WMoP2SbAs (Pm)

WMoP2SbAs was derived from WMoP2As2 (Cm; itself made from WP2 by substitution) by making a 2 + 2 superlattice of As and Sb (100) planes (on the ordered crystal's own axes).

We optimised the atoms and lattice with plane-wave r2SCAN in VASP, keeping the symmetry. For comparison we relaxed it with PBEsol (VASP) and the machine-learned potential MACE-MPA-0.

Computing times, on virtual CPUs of a shared Intel Xeon server
Method | k-points | One run
r2SCAN (VASP) | 9×6×3 | not given
r2SCAN (GPAW) | 9×6×3 | 5.8 min on 8 CPUs
PBEsol (VASP) | 9×6×3 | not given
rSCAN (VASP) | 9×6×3 | not given
MACE-MPA-0 | n/a | under 1 s on 1 CPU
One run is the wall time to compute the 12-atom cell from scratch, at fixed geometry with those k-points, plus any analysis of its bands, orbitals and charges, which differs between methods.

The formation energy's elemental references include orthorhombic P. The density of states is a broadened average over interpolated bands, and can be 20% or more from the value at the Fermi level itself.

Monoclinic, Pm (No. 6), with a = 5.368 Å, b = 3.241 Å, c = 11.784 Å, β = 90.3°
P 1a (0.135, 0, 0.0663), 1b (0.123, 1/2, 0.5590), 1b (0.294, 1/2, 0.2868), 1a (0.286, 0, 0.8053)
Sb 1b (0.628, 1/2, 0.4311), 1b (0.789, 1/2, 0.7066)
As 1a (0.620, 0, 0.9360), 1a (0.810, 0, 0.1959)
Mo 1a (0.040, 0, 0.3963), 1b (0.016, 1/2, 0.9151)
W 1b (0.488, 1/2, 0.0961), 1a (0.439, 0, 0.6054)

Property | r2SCAN | PBEsol | MACE-MPA-0
Formation energy (eV/atom) | −0.151 | −0.212 | −0.131
Volume per atom (Å³) | 17.08 | 16.72 | 17.06
Bulk modulus (GPa) | n/a | n/a | 135
Density of states within 0.4 eV of E_F (states/eV per atom) | 0.33 | 0.36 | n/a

It has no band gap in r2SCAN, and the states at the Fermi level are mainly Mo d and W d.

At 0 K, MACE-MPA-0 finds no imaginary vibration in a supercell of 48 atoms.